Relaxed structures: Ga3PAsSb

A uniaxial stress strained Ga3PAsSb along [001]. Positive strain is tensile. Indices refer to the conventional cell of the ordered crystal (Imm2). On the tetragonal axes of the simpler crystal in which P and As aren't told apart, [001] is of the type <001>. The atoms and the rest of the lattice relaxed, so that the only stress is the imposed one.

Ga3PAsSb (Imm2), -1.2% uniaxial strain along [001], relaxed in PBEsol (VASP):
{"group": "Imm2", "cell": {"a": 4.075, "b": 4.076, "c": 16.97}, "sites": [["As", "2a", 0, 0, 0.4105], ["Ga", "2b", 0, 0.5, 0.3294], ["Ga", "2b", 0, 0.5, 0.679], ["Ga", "2b", 0, 0.5, 0.9916], ["P", "2a", 0, 0, 0.7543], ["Sb", "2a", 0, 0, 0.0852]]}

Ga3PAsSb (Imm2), +1.2% uniaxial strain along [001], relaxed in PBEsol (VASP):
{"group": "Imm2", "cell": {"a": 4.045, "b": 4.046, "c": 17.382}, "sites": [["As", "2b", 0, 0.5, 0.4107], ["Ga", "2a", 0, 0, 0.3295], ["Ga", "2a", 0, 0, 0.6787], ["Ga", "2a", 0, 0, 0.9918], ["P", "2b", 0, 0.5, 0.7541], ["Sb", "2b", 0, 0.5, 0.0852]]}

Ga3PAsSb (Imm2), +2.4% uniaxial strain along [001], relaxed in PBEsol (VASP):
{"group": "Imm2", "cell": {"a": 4.031, "b": 4.032, "c": 17.588}, "sites": [["As", "2a", 0, 0, 0.4108], ["Ga", "2b", 0, 0.5, 0.3295], ["Ga", "2b", 0, 0.5, 0.6786], ["Ga", "2b", 0, 0.5, 0.9919], ["P", "2a", 0, 0, 0.754], ["Sb", "2a", 0, 0, 0.0852]]}

Ga3PAsSb (Imm2), +2.4% uniaxial strain along [001], other dimensions held, relaxed in PBEsol (VASP):
{"group": "Imm2", "cell": {"a": 4.059, "b": 4.061, "c": 17.588}, "sites": [["As", "2b", 0, 0.5, 0.4108], ["Ga", "2a", 0, 0, 0.3295], ["Ga", "2a", 0, 0, 0.6785], ["Ga", "2a", 0, 0, 0.992], ["P", "2b", 0, 0.5, 0.754], ["Sb", "2b", 0, 0.5, 0.0852]]}
